Crystal record: RbKSeS (P3m1)

This crystal was modelled from CsKSeS (P3m1) by replacing Cs by Rb.

VASP relaxed the cell in HSE06, with PBE PAW potentials (S, K_sv, Se, Rb_sv), a 450 eV cutoff, Gaussian smearing of 0.02 eV, 25% exact exchange screened at 0.2 1/Å, and energies, forces and stresses corrected to twice the k-points along each axis by r2SCAN's change. A copy was also relaxed with r2SCAN (VASP) and the machine-learned potential MACE-MPA-0.

Computing times, on virtual CPUs of a shared Intel Xeon server
Method | k-points | One run
HSE06 (VASP) | 5×5×4 | not given
r2SCAN (VASP) | 7×7×5 | not given
HLE17 (VASP) | 7×7×5 | not given
MS2 (GPAW) | 7×7×5 | 81 s on 4 CPUs
PBE0 (VASP) | 4×4×3 | not given
MACE-MPA-0 | n/a | under 1 s on 1 CPU
One run is the wall time to compute the 4-atom cell from scratch, at fixed geometry with those k-points, plus any analysis of its bands, orbitals and charges, which differs between methods. Semilocal runs correct the energies, forces and stresses of HSE06 (VASP) for a coarse k-mesh, and a single run's time leaves them out.

The formation energy's elemental references include the S8 molecule.

data_RbKSeS
_symmetry_space_group_name_H-M 'P3m1'
_symmetry_Int_Tables_number 156
_cell_length_a 5.212
_cell_length_b 5.212
_cell_length_c 6.028
_cell_angle_alpha 90
_cell_angle_beta 90
_cell_angle_gamma 120
loop_
_atom_site_label
_atom_site_fract_x
_atom_site_fract_y
_atom_site_fract_z
S1 0 0 0.3006
K1 0.6667 0.3333 0.4749
Se1 0 0 0.6774
Rb1 0.3333 0.6667 0.9988

At 0 K, PBEsol in the program Quantum ESPRESSO finds no imaginary vibration at the zone centre.

Band gap (eV): HSE06 gives 2.10, r2SCAN gives 1.36
Formation energy (eV/atom): HSE06 gives −1.012, r2SCAN gives −1.103, MACE-MPA-0 gives −0.925
Volume per atom (Å³): HSE06 gives 35.46, r2SCAN gives 34.92, MACE-MPA-0 gives 36.06
Bulk modulus (GPa): MACE-MPA-0 gives 15

In HSE06 the gap is indirect; the valence edge is mainly Se p and S p; the conduction edge is mainly Se p and S p. PBE0 typically makes a semiconductor's gap 0.5 eV too wide. The hybrid PBE0 in the program VASP disagrees on the band gap, giving 2.79 eV.